Relaxed structures: Mo2S3Se

Sheets with different numbers of (100) layers were taken from layered Mo2S3Se, stacked as in the bulk. Indices refer to the conventional cell of the ordered crystal (Cm). On the hexagonal axes of the simpler crystal in which S and Se aren't told apart, (100) is of the type {0001}. Each sheet stands free in vacuum, and its atoms and in-plane lattice relaxed.

Mo2S3Se (Cm), relaxed in r2SCAN+D3(BJ) (VASP):
{"group": "Cm", "cell": {"a": 12.601, "b": 3.204, "c": 5.545, "beta": 98.28}, "sites": [["Mo", "2a", 0.0024, 0.5, 0.5036], ["Mo", "2a", 0.0029, 0, 0.9982], ["S", "2a", 0.1244, 0, 0.3746], ["S", "2a", 0.1272, 0.5, 0.8745], ["S", "2a", 0.3792, 0, 0.7941], ["Se", "2a", 0.3659, 0.5, 0.289]]}

A sheet of Mo2S3Se (Cm), 1 layer, relaxed in r2SCAN+D3(BJ) (VASP):
6
Lattice="5.5445 0 0 0 3.2038 0 0 0 16.293" pbc="T T F"
S 3.697 0 6.546
S 0.923 1.602 6.514
Mo 0.014 0 8.068
Mo 2.758 1.602 8.07
S 0.923 1.602 9.608
Se 3.698 0 9.778

A sheet of Mo2S3Se (Cm), 2 layers, relaxed in r2SCAN+D3(BJ) (VASP):
12
Lattice="5.5445 0 0 0 3.2038 0 0 0 22.5221" pbc="T T F"
S 3.698 0 6.527
S 0.921 1.602 6.496
Mo 0.015 0 8.051
Mo 2.757 1.602 8.05
S 0.924 1.602 9.592
Se 3.696 0 9.755
S 0.02 0 12.761
S 2.785 1.602 12.797
Mo 1.85 0 14.321
Mo 4.651 1.602 14.313
S 0.014 0 15.854
Se 2.792 1.602 16.026
